Relaxed structures: SnGeSiN4

In SnGeSiN4, one Ge atom in 4 (site 1 of 2) was replaced by Sb or Bi. All runs used one cell of 28 atoms, in which the atoms and the lattice relaxed.

Sb substituting for Ge (site 1 of 2) in SnGeSiN4 (Pm), 1 in 4, relaxed in PBE (VASP):
28
Lattice="0 6.3813 0 4.2335 0 7.2074 4.1234 3.1907 -7.1429" pbc="T T T"
N 5.319 3.219 -4.949
N 5.319 6.353 -4.949
N 2.932 4.786 -4.565
N 3.036 7.977 -4.61
Si 3.778 3.19 -4.155
Si 3.778 6.382 -4.155
N 6.842 4.786 -2.485
N 6.842 7.977 -2.491
N 3.947 3.189 -2.419
N 3.947 6.383 -2.419
Sn 5.877 3.184 -1.707
Sn 5.877 6.388 -1.707
Si 2.668 3.149 -1.238
Si 2.668 6.423 -1.238
N 2.655 4.786 -0.434
N 2.804 1.595 -0.297
N 5.971 3.173 0.348
N 5.971 6.399 0.348
Ge 5.832 4.786 1.28
Ge 5.857 7.977 1.363
Sn 2.266 4.786 1.635
Sn 2.433 1.595 1.812
N 4.248 4.786 2.249
N 4.389 1.595 2.506
Sb 4.714 4.786 4.236
Ge 4.561 1.595 4.361
N 5.356 3.051 5.148
N 5.356 6.521 5.148

Bi substituting for Ge (site 1 of 2) in SnGeSiN4 (Pm), 1 in 4, spin-polarized, relaxed in PBE (VASP):
28
Lattice="0 6.397 0 4.2886 0 7.2155 4.1001 3.1985 -7.1042" pbc="T T T"
N 5.318 3.245 -4.913
N 5.318 6.35 -4.913
N 2.9 4.798 -4.571
N 3.042 7.996 -4.612
Si 3.767 3.202 -4.142
Si 3.767 6.393 -4.142
N 6.732 7.996 -2.559
N 3.918 3.211 -2.403
N 6.841 4.798 -2.449
N 3.918 6.385 -2.403
N 1.104 2.993 -1.908
N 1.104 6.603 -1.908
Sn 5.851 3.186 -1.703
Sn 5.851 6.41 -1.703
Si 2.674 3.143 -1.183
Si 2.674 6.452 -1.183
N 2.658 4.798 -0.413
N 2.908 1.599 -0.229
N 6.04 3.169 0.348
N 6.04 6.426 0.348
Ge 5.863 4.798 1.257
Ge 5.905 7.996 1.382
Sn 2.259 4.798 1.647
Sn 2.5 1.599 1.877
N 4.247 4.798 2.132
N 4.464 1.599 2.572
Bi 4.794 4.798 4.242
Ge 4.607 1.599 4.446
